Relaxed structures: IrPTe

In IrPTe, one P atom in 8 was replaced by N, As or Sn. All runs used one cell of 24 atoms, in which the atoms and the lattice relaxed.

IrPTe (Pbca), relaxed in r2SCAN:
{"group": "Pbca", "cell": {"a": 6.069, "b": 6.089, "c": 12.304}, "sites": [["Ir", "8c", 0.0209, 0.1739, 0.1418], ["P", "8c", 0.1229, 0.5453, 0.1897], ["Te", "8c", 0.1195, 0.2114, 0.9271]]}

IrPTe (Pbca), relaxed in r2SCAN+rVV10:
{"group": "Pbca", "cell": {"a": 6.054, "b": 6.071, "c": 12.26}, "sites": [["Ir", "8c", 0.0208, 0.1736, 0.1416], ["P", "8c", 0.123, 0.5447, 0.1897], ["Te", "8c", 0.1197, 0.2119, 0.9273]]}

N substituting for P in IrPTe (Pbca), 1 in 8, relaxed in r2SCAN:
24
Lattice="6.0253 0.0064 0.0066 0.0064 6.074 0.014 0.0134 0.0283 12.2026" pbc="T T T"
Te 3.72 1.749 0.899
Te 5.423 4.698 1.079
Ir 0.097 1.009 1.734
Ir 2.896 4.124 1.762
P 2.266 0.284 2.322
N 0.659 3.527 2.299
P 5.273 0.294 3.8
P 3.752 3.329 3.798
Ir 5.909 4.135 4.342
Ir 3.137 1.081 4.377
Te 0.726 1.789 5.157
Te 2.296 4.81 5.208
Te 3.741 1.302 6.987
Te 5.328 4.333 6.958
Ir 0.137 1.993 7.812
Ir 2.903 5.032 7.835
P 2.285 2.777 8.416
P 0.754 5.814 8.428
P 5.307 2.773 9.896
P 3.781 5.811 9.91
Ir 3.153 1.993 10.482
Ir 5.932 5.018 10.506
Te 0.732 1.29 11.33
Te 2.333 4.338 11.341

N substituting for P in IrPTe (Pbca), 1 in 8, relaxed in PBEsol:
24
Lattice="5.9891 0.0014 0.0133 0.0014 6.0254 0.0101 0.0269 0.0203 12.1206" pbc="T T T"
Te 3.7 1.735 0.891
Te 5.372 4.667 1.063
Ir 0.109 1.034 1.727
Ir 2.843 4.08 1.757
P 2.243 0.271 2.32
N 0.67 3.47 2.283
P 5.248 0.271 3.77
P 3.742 3.277 3.763
Ir 5.885 4.08 4.294
Ir 3.132 1.061 4.352
Te 0.735 1.762 5.133
Te 2.287 4.755 5.181
Te 3.733 1.285 6.94
Te 5.3 4.292 6.902
Ir 0.15 1.971 7.759
Ir 2.888 4.982 7.787
P 2.273 2.758 8.37
P 0.76 5.773 8.379
P 5.277 2.754 9.826
P 3.768 5.769 9.839
Ir 3.146 1.969 10.412
Ir 5.893 4.969 10.446
Te 0.741 1.282 11.261
Te 2.315 4.299 11.274

N substituting for P in IrPTe (Pbca), 1 in 8, relaxed in r2SCAN+rVV10:
24
Lattice="6.0097 0.0048 0.0078 0.0048 6.0522 0.0127 0.0158 0.0256 12.1602" pbc="T T T"
Te 3.711 1.74 0.894
Te 5.405 4.681 1.071
Ir 0.1 1.015 1.728
Ir 2.882 4.104 1.754
P 2.259 0.281 2.315
N 0.659 3.499 2.285
P 5.261 0.287 3.788
P 3.743 3.309 3.784
Ir 5.896 4.112 4.325
Ir 3.13 1.073 4.365
Te 0.727 1.777 5.142
Te 2.29 4.786 5.192
Te 5.314 4.318 6.931
Te 3.734 1.298 6.962
Ir 0.138 1.985 7.782
Ir 2.897 5.013 7.806
P 2.279 2.768 8.387
P 0.753 5.794 8.398
P 5.293 2.764 9.863
P 3.772 5.791 9.877
Ir 3.146 1.985 10.448
Ir 5.916 4.999 10.476
Te 0.733 1.289 11.294
Te 2.325 4.323 11.304

As substituting for P in IrPTe (Pbca), 1 in 8, relaxed in r2SCAN:
24
Lattice="6.0877 0.0096 -0.0105 0.0097 6.1115 0.0064 -0.0212 0.013 12.33" pbc="T T T"
Te 5.359 4.833 0.849
Te 3.782 1.767 0.893
Ir 0.118 0.999 1.74
Ir 2.984 4.141 1.731
P 2.305 0.272 2.328
As 0.765 3.315 2.351
P 5.321 0.288 3.826
P 3.793 3.362 3.833
Ir 3.158 1.084 4.408
Ir 5.931 4.16 4.474
Te 0.709 1.778 5.276
Te 2.301 4.846 5.269
Te 3.754 1.31 7.059
Te 5.345 4.366 7.078
Ir 0.11 2.003 7.922
Ir 2.906 5.069 7.911
P 2.281 2.795 8.502
P 0.742 5.847 8.505
P 5.325 2.795 9.985
P 3.784 5.85 9.983
Ir 3.159 2.008 10.577
Ir 5.953 5.068 10.564
Te 0.716 1.293 11.426
Te 2.313 4.36 11.422

As substituting for P in IrPTe (Pbca), 1 in 8, relaxed in PBEsol:
24
Lattice="6.0529 0.0108 -0.0122 0.0108 6.0702 0.0071 -0.0246 0.0143 12.2436" pbc="T T T"
Te 5.325 4.797 0.833
Te 3.767 1.754 0.881
Ir 0.123 0.989 1.728
Ir 2.965 4.115 1.718
P 2.287 0.26 2.318
As 0.768 3.281 2.344
P 5.283 0.278 3.79
P 3.776 3.331 3.799
Ir 3.143 1.082 4.374
Ir 5.89 4.137 4.444
Te 0.708 1.767 5.245
Te 2.28 4.816 5.237
Te 3.736 1.305 7.003
Te 5.306 4.34 7.024
Ir 0.111 1.989 7.868
Ir 2.882 5.035 7.856
P 2.26 2.789 8.449
P 0.742 5.821 8.452
P 5.287 2.789 9.907
P 3.766 5.824 9.906
Ir 3.143 1.994 10.501
Ir 5.913 5.034 10.486
Te 2.293 4.333 11.347
Te 0.716 1.286 11.352

As substituting for P in IrPTe (Pbca), 1 in 8, relaxed in r2SCAN+rVV10:
24
Lattice="6.0714 0.0097 -0.0106 0.0097 6.0929 0.0063 -0.0216 0.0128 12.2854" pbc="T T T"
Te 5.343 4.815 0.844
Te 3.773 1.759 0.888
Ir 0.118 0.995 1.731
Ir 2.976 4.127 1.722
P 2.298 0.268 2.319
As 0.764 3.301 2.342
P 5.306 0.284 3.812
P 3.784 3.348 3.819
Ir 3.149 1.08 4.394
Ir 5.916 4.146 4.459
Te 0.709 1.77 5.259
Te 2.293 4.829 5.252
Te 3.746 1.309 7.031
Te 5.328 4.356 7.05
Ir 0.109 1.998 7.891
Ir 2.898 5.055 7.88
P 2.274 2.79 8.47
P 0.74 5.833 8.473
P 5.31 2.789 9.949
P 3.774 5.836 9.948
Ir 3.15 2.003 10.541
Ir 5.937 5.054 10.527
Te 0.715 1.292 11.387
Te 2.305 4.349 11.383

Sn substituting for P in IrPTe (Pbca), 1 in 8, relaxed in r2SCAN:
24
Lattice="6.1292 0.0263 -0.0343 0.0265 6.1362 0.0139 -0.0697 0.0279 12.4118" pbc="T T T"
Te 5.389 4.836 0.694
Te 3.841 1.778 0.892
Ir 0.125 0.891 1.743
Ir 3.107 4.206 1.726
P 2.322 0.274 2.336
Sn 0.82 3.292 2.412
P 5.32 0.3 3.834
P 3.816 3.424 3.849
Ir 3.156 1.117 4.419
Ir 5.902 4.249 4.574
Te 0.675 1.809 5.33
Te 2.278 4.902 5.31
Te 3.745 1.344 7.096
Te 5.346 4.418 7.156
Ir 0.078 2.024 7.993
Ir 2.898 5.122 7.962
P 2.264 2.829 8.557
P 0.735 5.894 8.551
P 5.323 2.827 10.03
P 3.779 5.896 10.029
Ir 3.15 2.04 10.639
Ir 5.965 5.123 10.572
Te 0.692 1.295 11.502
Te 2.304 4.397 11.488

Sn substituting for P in IrPTe (Pbca), 1 in 8, relaxed in PBEsol:
24
Lattice="6.0937 0.0289 -0.0381 0.0291 6.0942 0.0153 -0.0774 0.0309 12.3198" pbc="T T T"
Te 5.362 4.794 0.681
Te 3.823 1.767 0.878
Ir 0.124 0.876 1.728
Ir 3.091 4.184 1.709
P 2.301 0.262 2.323
Sn 0.827 3.254 2.407
P 5.277 0.297 3.792
P 3.798 3.394 3.814
Ir 3.137 1.122 4.382
Ir 5.86 4.229 4.543
Te 0.673 1.799 5.3
Te 2.255 4.874 5.273
Te 3.724 1.34 7.035
Te 5.305 4.393 7.1
Ir 0.077 2.01 7.936
Ir 2.871 5.089 7.901
P 2.24 2.826 8.499
P 0.736 5.868 8.493
P 5.28 2.823 9.947
P 3.76 5.871 9.948
Ir 5.924 5.09 10.483
Ir 3.131 2.027 10.56
Te 0.688 1.287 11.424
Te 2.28 4.37 11.409

Sn substituting for P in IrPTe (Pbca), 1 in 8, relaxed in r2SCAN+rVV10:
24
Lattice="6.1122 0.026 -0.0346 0.0262 6.1172 0.0141 -0.0702 0.0284 12.3646" pbc="T T T"
Te 5.375 4.816 0.692
Te 3.831 1.771 0.887
Ir 0.123 0.888 1.732
Ir 3.098 4.192 1.717
P 2.314 0.27 2.325
Sn 0.818 3.278 2.405
P 5.304 0.297 3.819
P 3.807 3.409 3.836
Ir 3.147 1.114 4.404
Ir 5.887 4.234 4.559
Te 0.675 1.801 5.312
Te 2.27 4.884 5.291
Te 3.736 1.342 7.066
Te 5.329 4.407 7.127
Ir 2.889 5.107 7.929
Ir 0.076 2.019 7.96
P 2.256 2.825 8.523
P 0.733 5.88 8.517
P 5.307 2.822 9.993
P 3.769 5.882 9.993
Ir 5.948 5.108 10.532
Ir 3.14 2.035 10.602
Te 2.294 4.386 11.448
Te 0.691 1.294 11.461
